Relaxed structures: LiV2O5

In LiV2O5, every V atom was replaced by Nb or Ta. Each began in the structure of LiV2O5, and the atoms and the lattice relaxed within its symmetry.

LiV2O5 (Cmcm), unstable to distortion according to a learned potential, relaxed in LDA (VASP):
{"group": "Cmcm", "cell": {"a": 3.562, "b": 9.575, "c": 11.07}, "sites": [["Li", "4c", 0, 0.1088, 0.25], ["O", "4c", 0, 0.2805, 0.75], ["O", "8f", 0, 0.0379, 0.627], ["O", "8f", 0, 0.2448, 0.0738], ["V", "8f", 0, 0.2023, 0.6002]]}

LiNb2O5 (Cmcm), held on the lattice of LiV2O5, relaxed in LDA (VASP):
{"group": "Cmcm", "cell": {"a": 3.562, "b": 9.574, "c": 11.07}, "sites": [["Li", "4c", 0, 0.1755, 0.25], ["Nb", "8f", 0, 0.1321, 0.5803], ["O", "4c", 0, 0.1952, 0.75], ["O", "8f", 0, 0.055, 0.1085], ["O", "8f", 0, 0.3073, 0.0547]]}
